Relaxed structures: NbSi6C7

The amount of P in NbSi6C7 was varied, by putting it in place of one Si atom (site 5 of 6) in cells of 56 and 14 atoms. In each cell the atoms and the lattice relaxed.

NbSi6C7 (R3m), relaxed in r2SCAN:
{"group": "R3m", "cell": {"a": 3.113, "c": 54.491}, "sites": [["C", "3a", 0, 0, 0.1459], ["C", "3a", 0, 0, 0.2841], ["C", "3a", 0, 0, 0.4334], ["C", "3a", 0, 0, 0.5713], ["C", "3a", 0, 0, 0.7093], ["C", "3a", 0, 0, 0.8586], ["C", "3a", 0, 0, 0.9968], ["Nb", "3a", 0, 0, 0.3936], ["Si", "3a", 0, 0, 0.1109], ["Si", "3a", 0, 0, 0.2492], ["Si", "3a", 0, 0, 0.5365], ["Si", "3a", 0, 0, 0.6748], ["Si", "3a", 0, 0, 0.8238], ["Si", "3a", 0, 0, 0.962]]}

P substituting for Si (site 5 of 6) in NbSi6C7 (R3m), 4.17% P, relaxed in r2SCAN:
{"group": "R3m", "cell": {"a": 6.212, "c": 54.602}, "sites": [["C", "3a", 0, 0, 0.0712], ["C", "3a", 0, 0, 0.2075], ["C", "3a", 0, 0, 0.3586], ["C", "3a", 0, 0, 0.4967], ["C", "3a", 0, 0, 0.6454], ["C", "3a", 0, 0, 0.7837], ["C", "3a", 0, 0, 0.9335], ["C", "9b", 0, 0.5, 0.7839], ["C", "9b", 0.0001, 0.5, 0.0712], ["C", "9b", 0.0004, 0.5002, 0.646], ["C", "9b", 0.001, 0.5005, 0.3585], ["C", "9b", 0.0018, 0.5009, 0.4965], ["C", "9b", 0.0069, 0.5034, 0.2095], ["C", "9b", 0.1723, 0.3447, 0.2677], ["Nb", "3a", 0, 0, 0.8935], ["Nb", "9b", 0.0121, 0.5061, 0.8932], ["P", "3a", 0, 0, 0.6117], ["Si", "3a", 0, 0, 0.0365], ["Si", "3a", 0, 0, 0.1738], ["Si", "3a", 0, 0, 0.3239], ["Si", "3a", 0, 0, 0.462], ["Si", "3a", 0, 0, 0.7492], ["Si", "9b", 0.0003, 0.5002, 0.0366], ["Si", "9b", 0.0011, 0.5005, 0.1748], ["Si", "9b", 0.0012, 0.5006, 0.4619], ["Si", "9b", 0.0032, 0.5016, 0.6111], ["Si", "9b", 0.1667, 0.3334, 0.0826], ["Si", "9b", 0.1679, 0.3359, 0.6572]]}

P substituting for Si (site 5 of 6) in NbSi6C7 (R3m), 4.17% P, relaxed in PBE:
{"group": "R3m", "cell": {"a": 6.239, "c": 54.869}, "sites": [["C", "3a", 0, 0, 0.0712], ["C", "3a", 0, 0, 0.2077], ["C", "3a", 0, 0, 0.3586], ["C", "3a", 0, 0, 0.4967], ["C", "3a", 0, 0, 0.6454], ["C", "3a", 0, 0, 0.7838], ["C", "3a", 0, 0, 0.9333], ["C", "9b", 0, 0.5, 0.784], ["C", "9b", 0.0001, 0.5, 0.0712], ["C", "9b", 0.0003, 0.5002, 0.646], ["C", "9b", 0.001, 0.5005, 0.3585], ["C", "9b", 0.0017, 0.5008, 0.4966], ["C", "9b", 0.0062, 0.5031, 0.2096], ["C", "9b", 0.1723, 0.3447, 0.2676], ["Nb", "3a", 0, 0, 0.8934], ["Nb", "9b", 0.0111, 0.5055, 0.8933], ["P", "3a", 0, 0, 0.6116], ["Si", "3a", 0, 0, 0.0365], ["Si", "3a", 0, 0, 0.1739], ["Si", "3a", 0, 0, 0.3239], ["Si", "3a", 0, 0, 0.462], ["Si", "3a", 0, 0, 0.7492], ["Si", "9b", 0.0003, 0.5002, 0.0366], ["Si", "9b", 0.001, 0.5005, 0.1749], ["Si", "9b", 0.0011, 0.5005, 0.4619], ["Si", "9b", 0.0032, 0.5016, 0.611], ["Si", "9b", 0.1667, 0.3334, 0.0826], ["Si", "9b", 0.1679, 0.3357, 0.6572]]}

P substituting for Si (site 5 of 6) in NbSi6C7 (R3m), 16.7% P, relaxed in r2SCAN:
14
Lattice="3.083 0 0 -1.5415 -2.67 0 0 1.78 -18.2726" pbc="T T T"
Si 0 0 -17.859
C 0 0 -15.994
Nb 1.542 0.89 -14.982
C 1.542 0.89 -12.65
P 1.542 -0.89 -12.115
C 1.542 -0.89 -10.282
Si 0 0 -9.637
C 0 0 -7.767
Si 0 -1.78 -7.127
C 0 -1.78 -5.253
Si 1.542 -0.89 -4.614
C 1.542 -0.89 -2.738
Si 0 0 -2.099
C 0 0 -0.223

P substituting for Si (site 5 of 6) in NbSi6C7 (R3m), 16.7% P, relaxed in PBE:
14
Lattice="3.0964 0 0 -1.5482 -2.6816 0 0 1.7877 -18.3647" pbc="T T T"
Si 0 0 -17.947
C 0 0 -16.069
Nb 1.548 0.894 -15.054
C 1.548 0.894 -12.727
P 1.548 -0.894 -12.174
C 1.548 -0.894 -10.336
Si 0 0 -9.687
C 0 0 -7.807
Si 0 -1.788 -7.164
C 0 -1.788 -5.279
Si 1.548 -0.894 -4.637
C 1.548 -0.894 -2.75
Si 0 0 -2.109
C 0 0 -0.221
